Relaxed structures: Cs2Ca2AsSb

In Cs2Ca2AsSb, a fraction x of the As atoms was replaced by P. Every composition used one cell of 12 atoms with 2 of these sites, and the atoms and the lattice relaxed.

Cs2Ca2AsSb (P4mm), relaxed in r2SCAN-L (VASP):
{"group": "P4mm", "cell": {"a": 5.277, "c": 8.573}, "sites": [["As", "1a", 0, 0, 0.8107], ["Ca", "2c", 0, 0.5, 0.647], ["Cs", "1a", 0, 0, 0.2637], ["Cs", "1b", 0.5, 0.5, 0.0026], ["Sb", "1b", 0.5, 0.5, 0.4485]]}

Cs2Ca2AsSb (P4mm), relaxed in r2SCAN0 (VASP):
{"group": "P4mm", "cell": {"a": 5.296, "c": 8.592}, "sites": [["As", "1b", 0.5, 0.5, 0.8107], ["Ca", "2c", 0, 0.5, 0.6471], ["Cs", "1a", 0, 0, 0.0023], ["Cs", "1b", 0.5, 0.5, 0.2639], ["Sb", "1a", 0, 0, 0.4484]]}

Cs2Ca2AsSb (P4mm), relaxed in HSE06 (VASP):
{"group": "P4mm", "cell": {"a": 5.318, "c": 8.615}, "sites": [["As", "1b", 0.5, 0.5, 0.81], ["Ca", "2c", 0, 0.5, 0.6468], ["Cs", "1a", 0, 0, 0.0013], ["Cs", "1b", 0.5, 0.5, 0.2665], ["Sb", "1a", 0, 0, 0.4479]]}

Cs4Ca4AsPSb2 (I4mm), relaxed in PBEsol (VASP):
{"group": "I4mm", "cell": {"a": 7.388, "c": 16.826}, "sites": [["As", "2a", 0, 0, 0.9078], ["Ca", "8c", 0.2479, 0.2479, 0.3248], ["Cs", "2a", 0, 0, 0.1332], ["Cs", "2a", 0, 0, 0.6312], ["Cs", "4b", 0, 0.5, 0.0006], ["P", "2a", 0, 0, 0.4014], ["Sb", "4b", 0, 0.5, 0.2227]]}

Cs4Ca4AsPSb2 (I4mm), relaxed in r2SCAN-L (VASP):
{"group": "I4mm", "cell": {"a": 7.421, "c": 17.076}, "sites": [["As", "2a", 0, 0, 0.907], ["Ca", "8c", 0.2479, 0.2479, 0.3246], ["Cs", "2a", 0, 0, 0.1324], ["Cs", "2a", 0, 0, 0.6304], ["Cs", "4b", 0, 0.5, 0.0013], ["P", "2a", 0, 0, 0.4006], ["Sb", "4b", 0, 0.5, 0.224]]}

Cs4Ca4AsPSb2 (I4mm), relaxed in r2SCAN0 (VASP):
{"group": "I4mm", "cell": {"a": 7.453, "c": 17.125}, "sites": [["As", "2a", 0, 0, 0.9069], ["Ca", "8c", 0.2481, 0.2481, 0.3245], ["Cs", "2a", 0, 0, 0.1325], ["Cs", "2a", 0, 0, 0.6308], ["Cs", "4b", 0, 0.5, 0.0012], ["P", "2a", 0, 0, 0.401], ["Sb", "4b", 0, 0.5, 0.224]]}

Cs4Ca4AsPSb2 (I4mm), relaxed in HSE06 (VASP):
{"group": "I4mm", "cell": {"a": 7.48, "c": 17.173}, "sites": [["As", "2a", 0, 0, 0.9067], ["Ca", "8c", 0.2479, 0.2479, 0.3243], ["Cs", "2a", 0, 0, 0.1338], ["Cs", "2a", 0, 0, 0.6325], ["Cs", "4b", 0, 0.5, 0.0008], ["P", "2a", 0, 0, 0.4], ["Sb", "4b", 0, 0.5, 0.2237]]}

Cs2Ca2PSb (P4mm), relaxed in r2SCAN (VASP):
{"group": "P4mm", "cell": {"a": 5.258, "c": 8.54}, "sites": [["Ca", "2c", 0, 0.5, 0.6512], ["Cs", "1a", 0, 0, 0.0022], ["Cs", "1b", 0.5, 0.5, 0.262], ["P", "1b", 0.5, 0.5, 0.8044], ["Sb", "1a", 0, 0, 0.4482]]}

Cs2Ca2PSb (P4mm), relaxed in PBEsol (VASP):
{"group": "P4mm", "cell": {"a": 5.193, "c": 8.381}, "sites": [["Ca", "2c", 0, 0.5, 0.6517], ["Cs", "1a", 0, 0, 0.0013], ["Cs", "1b", 0.5, 0.5, 0.263], ["P", "1b", 0.5, 0.5, 0.8068], ["Sb", "1a", 0, 0, 0.4449]]}

Cs2Ca2PSb (P4mm), relaxed in r2SCAN0 (VASP):
{"group": "P4mm", "cell": {"a": 5.241, "c": 8.53}, "sites": [["Ca", "2c", 0, 0.5, 0.6509], ["Cs", "1a", 0, 0, 0.2622], ["Cs", "1b", 0.5, 0.5, 0.0023], ["P", "1a", 0, 0, 0.8057], ["Sb", "1b", 0.5, 0.5, 0.4475]]}

Cs2Ca2PSb (P4mm), relaxed in HSE06 (VASP):
{"group": "P4mm", "cell": {"a": 5.257, "c": 8.553}, "sites": [["Ca", "2c", 0, 0.5, 0.6507], ["Cs", "1a", 0, 0, 0.2654], ["Cs", "1b", 0.5, 0.5, 0.0016], ["P", "1a", 0, 0, 0.8042], ["Sb", "1b", 0.5, 0.5, 0.4469]]}
